Relaxed structures: In4PAsSb2

The P and Sb atoms of In4PAsSb2 were arranged in different patterns on the sites that they share. All patterns used one cell of 16 atoms with 6 of these sites, and the atoms and the lattice relaxed.

In4PAsSb2 (Fmm2), relaxed in r2SCAN (VASP):
{"group": "Fmm2", "cell": {"a": 8.879, "b": 8.885, "c": 12.582}, "sites": [["As", "4a", 0, 0, 0.5], ["In", "8c", 0, 0.2442, 0.1145], ["In", "8d", 0.2441, 0, 0.8854], ["P", "4a", 0, 0, 0], ["Sb", "8b", 0.25, 0.25, 0.25]]}

In4PAsSb2 (Fmm2), relaxed in PBEsol (VASP):
{"group": "Fmm2", "cell": {"a": 8.837, "b": 8.845, "c": 12.516}, "sites": [["As", "4a", 0, 0, 0.5], ["In", "8c", 0, 0.2439, 0.1145], ["In", "8d", 0.2439, 0, 0.8855], ["P", "4a", 0, 0, 0], ["Sb", "8b", 0.25, 0.25, 0.25]]}

In4PAsSb2 (C2), relaxed in r2SCAN (VASP):
{"group": "C2", "cell": {"a": 8.891, "b": 12.494, "c": 6.288, "beta": 134.99}, "sites": [["As", "2a", 0, 0.5, 0], ["In", "4c", 0.2219, 0.6271, 0.9662], ["In", "4c", 0.2443, 0.8729, 0.5224], ["P", "2b", 0, 0.75, 0.5], ["Sb", "2a", 0, 0, 0], ["Sb", "2b", 0, 0.25, 0.5]]}

In4PAsSb2 (C2), relaxed in PBEsol (VASP):
{"group": "C2", "cell": {"a": 8.859, "b": 12.414, "c": 6.267, "beta": 134.98}, "sites": [["As", "2a", 0, 0.5, 0], ["In", "4c", 0.2217, 0.6272, 0.4777], ["In", "4c", 0.2441, 0.8728, 0.966], ["P", "2b", 0, 0.75, 0.5], ["Sb", "2a", 0, 0, 0], ["Sb", "2b", 0, 0.25, 0.5]]}

In4PAsSb2 (Ama2), relaxed in r2SCAN (VASP):
{"group": "Ama2", "cell": {"a": 8.885, "b": 8.903, "c": 12.553}, "sites": [["As", "4b", 0.25, 0.2529, 0.2504], ["In", "4b", 0.25, 0.0132, 0.1304], ["In", "4b", 0.25, 0.4906, 0.1162], ["In", "8c", 0.011, 0.2356, 0.3772], ["P", "4a", 0, 0, 0.5001], ["Sb", "4a", 0, 0, 0.9986], ["Sb", "4b", 0.25, 0.2498, 0.7499]]}

In4PAsSb2 (Ama2), relaxed in PBEsol (VASP):
{"group": "Ama2", "cell": {"a": 8.845, "b": 8.864, "c": 12.485}, "sites": [["As", "4b", 0.25, 0.2533, 0.2504], ["In", "4b", 0.25, 0.0132, 0.1302], ["In", "4b", 0.25, 0.4908, 0.1161], ["In", "8c", 0.0109, 0.2352, 0.3774], ["P", "4a", 0, 0, 0.5003], ["Sb", "4a", 0, 0, 0.9983], ["Sb", "4b", 0.25, 0.2499, 0.7499]]}

In4PAsSb2 (Aem2), relaxed in r2SCAN (VASP):
{"group": "Aem2", "cell": {"a": 8.903, "b": 8.88, "c": 12.508}, "sites": [["As", "4c", 0.2655, 0.25, 0.2501], ["In", "4c", 0.0161, 0.25, 0.3646], ["In", "4c", 0.4933, 0.25, 0.3884], ["In", "8d", 0.2683, 0.0109, 0.123], ["P", "4b", 0.5, 0, 0.5], ["Sb", "4a", 0, 0, 0.0006], ["Sb", "4c", 0.2564, 0.25, 0.7505]]}

In4PAsSb2 (Aem2), relaxed in PBEsol (VASP):
{"group": "Aem2", "cell": {"a": 8.868, "b": 8.831, "c": 12.458}, "sites": [["As", "4c", 0.2659, 0.25, 0.2502], ["In", "4c", 0.0163, 0.25, 0.3643], ["In", "4c", 0.4936, 0.25, 0.3887], ["In", "8d", 0.2685, 0.0108, 0.1227], ["P", "4b", 0.5, 0, 0.4998], ["Sb", "4a", 0, 0, 0.0009], ["Sb", "4c", 0.2562, 0.25, 0.7506]]}
